CaLaIrIn (Amm2)

CaLaIrIn was derived from CaLaIrZn (Amm2) by replacing Zn by In.

How was it computed?
Structure relaxed by r2SCAN in our DFT code. Relaxed separately: the hybrid HSE06 (our DFT code).

Computing times, on virtual CPUs of a shared AMD EPYC server
Method | k-points | One run
r2SCAN (our DFT code) | 9×9×9 | 80 s on 1 CPU
MS1 (VASP) | 9×9×9 | not given
r2SCAN+SOC (our DFT code) | 9×9×9 | 2.8 min on 1 CPU
HSE06 (our DFT code) | 7×7×7 | 57 s on 4 CPUs
One run is the wall time to compute the 4-atom cell from scratch, at fixed geometry with those k-points, plus any analysis of its bands, orbitals and charges, which differs between methods.

The plasma energy is the unscreened one, from the bands' slopes on the Fermi surface, which was sampled on a fine grid of its own, and not on the k-mesh. It is not the plasmon's energy, which is shifted by transitions between bands. Among metals that have been measured, Drude fits to optical data mostly come within 10% of such values for simple and noble metals. They are up to about 40% lower for transition metals and their compounds, and lower still for strongly correlated ones. The mean over directions is a root mean square. Spin-orbit coupling can matter with Ir: in tests on metals with 5d elements, it lowered the plasma energy by 5% typically and 17% at most. The product ρλ of resistivity and mean free path follows from the Fermi surface alone, which was sampled on a fine grid of its own, and not on the k-mesh. It assumes one mean free path λ for all electrons, and gives neither ρ nor λ by itself. The smaller it is, the less resistivity a thin film's or wire's surfaces add. As a guide to real films it is rough: among metals that have been measured, fits to resistivity against thickness match it for some, and are larger for most, at times tenfold. The mean over directions is a harmonic one. Spin-orbit coupling can matter with Ir: in tests on W and Pt, it raised ρλ by 10 to 25%. HSE06 tends to make a metal's bands too wide and its moments too large, so a GGA is often nearer to measurement.

Where are the atoms?
data_CaLaIrIn
_symmetry_space_group_name_H-M 'Amm2'
_symmetry_Int_Tables_number 38
_cell_length_a 3.977
_cell_length_b 4.305
_cell_length_c 12.608
_cell_angle_alpha 90
_cell_angle_beta 90
_cell_angle_gamma 90
loop_
_atom_site_label
_atom_site_fract_x
_atom_site_fract_y
_atom_site_fract_z
Ca1 0 0 0.0185
In1 0.5 0 0.4197
La1 0.5 0 0.72
Ir1 0 0 0.2637

What does the calculation predict?
Property | r2SCAN | HSE06
Formation energy (eV/atom) | −0.591 | −0.546
Volume per atom (Å³) | 26.98 | 27.10
Drude plasma energy (mean over directions), in eV | 3.28 | n/a
Resistivity times mean free path, ρλ (mean over directions), in 10⁻¹⁶ Ω m² | 21.5 | n/a

It has no band gap in r2SCAN. It has none in HSE06 either.

What is known of its stability?
At 0 K, PBEsol in our DFT code finds an imaginary vibration in a supercell of 192 atoms, which may only come from too few k-points, though PBEsol in the program VASP finds no imaginary vibration at the zone centre.